Zn2Si (Fm-3m)

Zn2Si was modelled from Mg2Si (Fm-3m) by replacing Mg by Zn.

r2SCAN: meta-GGA DFT (our DFT code), gave the structure
HSE06: hybrid DFT (our DFT code), relaxed for itself
PBEsol: plane-wave DFT (our DFT code), relaxed for itself
RPA@r2SCAN: random-phase approximation (VASP), at the r2SCAN geometry

Computing times, on virtual CPUs of a shared AMD EPYC server
Method | k-points | One run
r2SCAN (our DFT code) | 11×11×11 | 14 s on 1 CPU
r2SCAN (GPAW) | 11×11×11 | not given
PBEsol (our DFT code) | 11×11×11 | 11 s on 1 CPU
r2SCAN+D3(BJ) (GPAW) | 11×11×11 | not given
HISS (our DFT code) | 10×10×10 | 41 s on 4 CPUs
HSE06 (our DFT code) | 10×10×10 | 39 s on 4 CPUs
RPA@r2SCAN (VASP) | n/a | not given
One run is the wall time to compute the 3-atom cell from scratch, at fixed geometry with those k-points, plus any analysis of its bands, orbitals and charges, which differs between methods. The RPA's time for a cell covers about twenty starts of its program, on the primitive cell and several k-meshes, which count as one run.

The RPA's numerical error is about 5 meV per atom in a crystal with a clear gap and 15 in one without, or at times three times that, so it doesn't resolve smaller differences. The Fermi velocity is from interpolated bands, which at times puts it 10 to 20% too low. HSE06 tends to make a metal's bands too wide and its moments too large, so a GGA is often nearer to measurement. The density of states is a broadened average over interpolated bands, and can be 20% or more from the value at the Fermi level itself.

The crystal is cubic, Fm-3m (No. 225), with a = 5.840 Å. Its sites are Zn 8c (1/4, 1/4, 1/4); Si 4a (0, 0, 0).

Property | r2SCAN | HSE06 | PBEsol | RPA@r2SCAN
Formation energy (eV/atom) | 0.114 | 0.122 | 0.112 | 0.151
Volume per atom (Å³) | 16.60 | 17.19 | 16.39 | n/a
Bulk modulus (GPa) | n/a | 76 | 83 | n/a
Density of states at E_F (states/eV per atom) | 0.19 | 0.17 | 0.22 | n/a
Shear modulus (GPa) | n/a | 34 | 24 | n/a
Debye temperature from elasticity (K) | n/a | 332 | 281 | n/a
Highest phonon at Γ (cm⁻¹) | 243 | 231 | 250 | n/a
Mean Fermi velocity (10⁵ m/s) | 10.2 | 10.5 | 10.1 | n/a

It has no band gap in r2SCAN. It has none in HISS or HSE06 either. VdW-DF2 in the program VASP disagrees on the volume per atom, giving 19.31 Å³. The machine-learned potential PET-OMAD-S disagrees on the Debye temperature from elasticity, giving 175 K.

At 0 K, r2SCAN finds no imaginary vibration at the zone centre, though the machine-learned potential PET-OMAD-S finds it unstable, with imaginary vibration in a supercell of 24 atoms (down to 62i cm⁻¹). In r2SCAN it is unstable against its elements.